Computed properties of Ta5VN3 (Cm)

Ta5VN3 was derived from Ta5NbN3 (Cm; itself made from Ta2N by substitution) by replacing Nb by V.

How was it computed?
Structure relaxed by r2SCAN in the program VASP. Relaxed separately: PBE (VASP) and the machine-learned potential MACE-MPA-0.

Computing times, on virtual CPUs of a shared server
Method | k-points | One run
r2SCAN (VASP) | 7×7×7 | 3.1 min on 6 CPUs
PBE (VASP) | 7×7×7 | 4.8 min on 2 CPUs
SCAN (VASP) | 7×7×7 | 5.1 min on 4 CPUs
MACE-MPA-0 | n/a | under 1 s on 1 CPU
One run is the wall time to compute the 9-atom cell from scratch, at fixed geometry with those k-points, plus any analysis of its bands, orbitals and charges, which differs between methods.

The density of states is a broadened average over interpolated bands, and can be 20% or more from the value at the Fermi level itself.

Where are the atoms?
The crystal is monoclinic, Cm (No. 8), with a = 5.213 Å, b = 9.109 Å, c = 4.889 Å, β = 91.4°. Its sites are N 4b (0.496, 0.166, 0.493), 2a (0.007, 0, 0.010); V 2a (0.329, 0, 0.252); Ta 4b (0.329, 0.333, 0.245), 4b (0.173, 0.165, 0.757), 2a (0.667, 0, 0.748).

What does the calculation predict?
Method | Formation energy (eV/atom) | Volume per atom (Å³) | Bulk modulus (GPa) | Density of states at E_F (states/eV per atom)
r2SCAN | −1.024 | 12.89 | n/a | 0.38
PBE | −0.907 | 13.05 | n/a | 0.42
MACE-MPA-0 | −0.881 | 13.13 | 294 | n/a

It has no band gap in r2SCAN, and the states at the Fermi level are mainly Ta d and V d.

What is known of its stability?
At 0 K, MACE-MPA-0 finds no imaginary vibration in a supercell of 72 atoms.